Relaxed structures: SnGe4STe4

A uniaxial stress strained SnGe4STe4 along [11-20]. Positive strain is tensile. Indices refer to the conventional cell of the ordered crystal (R3m). The atoms and the rest of the lattice relaxed, so that the only stress is the imposed one.

SnGe4STe4 (R3m), relaxed in rev-vdW-DF2 (VASP):
{"group": "R3m", "cell": {"a": 4.192, "c": 53.47}, "sites": [["Ge", "3a", 0, 0, 0.0032], ["Ge", "3a", 0, 0, 0.2019], ["Ge", "3a", 0, 0, 0.6026], ["Ge", "3a", 0, 0, 0.8009], ["S", "3a", 0, 0, 0.0994], ["Sn", "3a", 0, 0, 0.4084], ["Te", "3a", 0, 0, 0.2972], ["Te", "3a", 0, 0, 0.4956], ["Te", "3a", 0, 0, 0.6977], ["Te", "3a", 0, 0, 0.8966]]}

SnGe4STe4 (R3m), +0.5% uniaxial strain along [11-20], relaxed in rev-vdW-DF2 (VASP):
{"group": "Cm", "cell": {"a": 7.252, "b": 4.212, "c": 17.961, "beta": 97.91}, "sites": [["Ge", "2a", 0.0031, 0, 0.0097], ["Ge", "2a", 0.1024, 0.5, 0.8078], ["Ge", "2a", 0.2018, 0, 0.6058], ["Ge", "2a", 0.3008, 0.5, 0.4026], ["S", "2a", 0.0994, 0, 0.2981], ["Sn", "2a", 0.4079, 0, 0.2251], ["Te", "2a", 0.198, 0.5, 0.0933], ["Te", "2a", 0.2974, 0, 0.8916], ["Te", "2a", 0.3968, 0.5, 0.6897], ["Te", "2a", 0.4958, 0, 0.4868]]}

SnGe4STe4 (R3m), +1% uniaxial strain along [11-20], relaxed in rev-vdW-DF2 (VASP):
{"group": "Cm", "cell": {"a": 7.241, "b": 4.233, "c": 17.934, "beta": 98.11}, "sites": [["Ge", "2a", 0.003, 0, 0.0097], ["Ge", "2a", 0.1022, 0.5, 0.8078], ["Ge", "2a", 0.2015, 0, 0.6057], ["Ge", "2a", 0.3006, 0.5, 0.4025], ["S", "2a", 0.0995, 0, 0.2981], ["Sn", "2a", 0.4074, 0, 0.2251], ["Te", "2a", 0.1984, 0.5, 0.0934], ["Te", "2a", 0.2977, 0, 0.8916], ["Te", "2a", 0.3971, 0.5, 0.6897], ["Te", "2a", 0.496, 0, 0.4868]]}

SnGe4STe4 (R3m), +1.5% uniaxial strain along [11-20], relaxed in rev-vdW-DF2 (VASP):
{"group": "Cm", "cell": {"a": 7.232, "b": 4.254, "c": 17.91, "beta": 98.28}, "sites": [["Ge", "2a", 0.0027, 0, 0.0097], ["Ge", "2a", 0.102, 0.5, 0.8078], ["Ge", "2a", 0.2014, 0, 0.6057], ["Ge", "2a", 0.3008, 0.5, 0.4025], ["S", "2a", 0.0996, 0, 0.298], ["Sn", "2a", 0.4071, 0, 0.2251], ["Te", "2a", 0.1985, 0.5, 0.0934], ["Te", "2a", 0.2979, 0, 0.8916], ["Te", "2a", 0.3973, 0.5, 0.6897], ["Te", "2a", 0.4963, 0, 0.4867]]}

SnGe4STe4 (R3m), +1.5% uniaxial strain along [11-20], other dimensions held, relaxed in rev-vdW-DF2 (VASP):
{"group": "Cm", "cell": {"a": 7.26, "b": 4.254, "c": 17.989, "beta": 97.73}, "sites": [["Ge", "2a", 0.1972, 0, 0.5971], ["Ge", "2a", 0.2967, 0.5, 0.3939], ["Ge", "2a", 0.3966, 0, 0.1918], ["Ge", "2a", 0.4966, 0.5, 0.99], ["S", "2a", 0.4022, 0.5, 0.7024], ["Sn", "2a", 0.0926, 0.5, 0.7747], ["Te", "2a", 0.0043, 0.5, 0.5134], ["Te", "2a", 0.1035, 0, 0.3105], ["Te", "2a", 0.2033, 0.5, 0.1087], ["Te", "2a", 0.3032, 0, 0.9069]]}
